Relaxed structures: Pt3NiGeSi3

A uniaxial stress strained Pt3NiGeSi3 along [001]. Positive strain is tensile. Indices refer to the conventional cell of the ordered crystal (Pm). The atoms and the rest of the lattice relaxed, so that the only stress is the imposed one.

Pt3NiGeSi3 (Pm), relaxed in r2SCAN (VASP):
{"group": "Pm", "cell": {"a": 5.522, "b": 3.555, "c": 5.972, "beta": 90.58}, "sites": [["Ge", "1a", 0.1987, 0, 0.5954], ["Ni", "1b", 0.5061, 0.5, 0.7005], ["Pt", "1a", 0.5028, 0, 0.3041], ["Pt", "1a", 0.9942, 0, 0.1929], ["Pt", "1b", 0.9871, 0.5, 0.8085], ["Si", "1a", 0.671, 0, 0.9079], ["Si", "1b", 0.328, 0.5, 0.0659], ["Si", "1b", 0.8121, 0.5, 0.4247]]}

Pt3NiGeSi3 (Pm), relaxed in PBEsol (VASP):
{"group": "Pm", "cell": {"a": 5.499, "b": 3.548, "c": 5.933, "beta": 90.57}, "sites": [["Ge", "1a", 0.1979, 0, 0.5972], ["Ni", "1b", 0.5034, 0.5, 0.6976], ["Pt", "1a", 0.5058, 0, 0.3063], ["Pt", "1a", 0.9974, 0, 0.1911], ["Pt", "1b", 0.9843, 0.5, 0.8107], ["Si", "1a", 0.6699, 0, 0.9057], ["Si", "1b", 0.328, 0.5, 0.0677], ["Si", "1b", 0.8134, 0.5, 0.4236]]}

Pt3NiGeSi3 (Pm), +1% uniaxial strain along [001], relaxed in r2SCAN (VASP):
{"group": "Pm", "cell": {"a": 5.506, "b": 3.542, "c": 6.032, "beta": 90.56}, "sites": [["Ge", "1a", 0.1998, 0, 0.5943], ["Ni", "1b", 0.5058, 0.5, 0.7017], ["Pt", "1a", 0.5025, 0, 0.3032], ["Pt", "1a", 0.9943, 0, 0.1929], ["Pt", "1b", 0.9873, 0.5, 0.8078], ["Si", "1a", 0.6715, 0, 0.9093], ["Si", "1b", 0.3272, 0.5, 0.0649], ["Si", "1b", 0.8116, 0.5, 0.4258]]}

Pt3NiGeSi3 (Pm), +1% uniaxial strain along [001], relaxed in PBEsol (VASP):
{"group": "Pm", "cell": {"a": 5.483, "b": 3.534, "c": 5.992, "beta": 90.55}, "sites": [["Ge", "1a", 0.1988, 0, 0.5958], ["Ni", "1b", 0.5034, 0.5, 0.6988], ["Pt", "1a", 0.5054, 0, 0.3055], ["Pt", "1a", 0.9973, 0, 0.191], ["Pt", "1b", 0.9847, 0.5, 0.81], ["Si", "1a", 0.6703, 0, 0.9072], ["Si", "1b", 0.3272, 0.5, 0.0667], ["Si", "1b", 0.8129, 0.5, 0.4249]]}

Pt3NiGeSi3 (Pm), +2% uniaxial strain along [001], relaxed in r2SCAN (VASP):
{"group": "Pm", "cell": {"a": 5.489, "b": 3.531, "c": 6.092, "beta": 90.52}, "sites": [["Ge", "1a", 0.2011, 0, 0.5933], ["Ni", "1b", 0.5056, 0.5, 0.7033], ["Pt", "1a", 0.5022, 0, 0.3022], ["Pt", "1a", 0.9945, 0, 0.1928], ["Pt", "1b", 0.9875, 0.5, 0.8069], ["Si", "1a", 0.6719, 0, 0.9106], ["Si", "1b", 0.3262, 0.5, 0.0641], ["Si", "1b", 0.811, 0.5, 0.4268]]}

Pt3NiGeSi3 (Pm), +2% uniaxial strain along [001], relaxed in PBEsol (VASP):
{"group": "Pm", "cell": {"a": 5.473, "b": 3.519, "c": 6.052, "beta": 90.53}, "sites": [["Ge", "1a", 0.1998, 0, 0.5945], ["Ni", "1b", 0.5034, 0.5, 0.7001], ["Pt", "1a", 0.505, 0, 0.3047], ["Pt", "1a", 0.9972, 0, 0.191], ["Pt", "1b", 0.985, 0.5, 0.8093], ["Si", "1a", 0.6707, 0, 0.9087], ["Si", "1b", 0.3265, 0.5, 0.0656], ["Si", "1b", 0.8124, 0.5, 0.4261]]}

Pt3NiGeSi3 (Pm), +3% uniaxial strain along [001], relaxed in r2SCAN (VASP):
{"group": "Pm", "cell": {"a": 5.474, "b": 3.52, "c": 6.152, "beta": 90.49}, "sites": [["Ge", "1a", 0.2027, 0, 0.5924], ["Ni", "1b", 0.5053, 0.5, 0.7053], ["Pt", "1a", 0.5019, 0, 0.3011], ["Pt", "1a", 0.9946, 0, 0.1927], ["Pt", "1b", 0.9877, 0.5, 0.8057], ["Si", "1a", 0.6723, 0, 0.912], ["Si", "1b", 0.3251, 0.5, 0.0632], ["Si", "1b", 0.8103, 0.5, 0.4276]]}

Pt3NiGeSi3 (Pm), +3% uniaxial strain along [001], relaxed in PBEsol (VASP):
{"group": "Pm", "cell": {"a": 5.457, "b": 3.506, "c": 6.111, "beta": 90.5}, "sites": [["Ge", "1a", 0.2008, 0, 0.5933], ["Ni", "1b", 0.5033, 0.5, 0.7015], ["Pt", "1a", 0.5047, 0, 0.3038], ["Pt", "1a", 0.9972, 0, 0.1909], ["Pt", "1b", 0.9854, 0.5, 0.8085], ["Si", "1a", 0.671, 0, 0.9101], ["Si", "1b", 0.3257, 0.5, 0.0647], ["Si", "1b", 0.8119, 0.5, 0.4272]]}

Pt3NiGeSi3 (Pm), +3% uniaxial strain along [001], other dimensions held, relaxed in r2SCAN (VASP):
{"group": "Pm", "cell": {"a": 5.521, "b": 3.555, "c": 6.152, "beta": 90.6}, "sites": [["Ge", "1a", 0.2032, 0, 0.5933], ["Ni", "1b", 0.5072, 0.5, 0.7062], ["Pt", "1a", 0.5001, 0, 0.3], ["Pt", "1a", 0.9923, 0, 0.1934], ["Pt", "1b", 0.989, 0.5, 0.8054], ["Si", "1a", 0.6744, 0, 0.911], ["Si", "1b", 0.3244, 0.5, 0.0644], ["Si", "1b", 0.8094, 0.5, 0.4264]]}

Pt3NiGeSi3 (Pm), +3% uniaxial strain along [001], other dimensions held, relaxed in PBEsol (VASP):
{"group": "Pm", "cell": {"a": 5.499, "b": 3.547, "c": 6.111, "beta": 90.58}, "sites": [["Ge", "1a", 0.2016, 0, 0.5945], ["Ni", "1b", 0.5048, 0.5, 0.7026], ["Pt", "1a", 0.5032, 0, 0.3027], ["Pt", "1a", 0.9955, 0, 0.1913], ["Pt", "1b", 0.9865, 0.5, 0.8079], ["Si", "1a", 0.6729, 0, 0.9091], ["Si", "1b", 0.3245, 0.5, 0.0662], ["Si", "1b", 0.8108, 0.5, 0.4256]]}
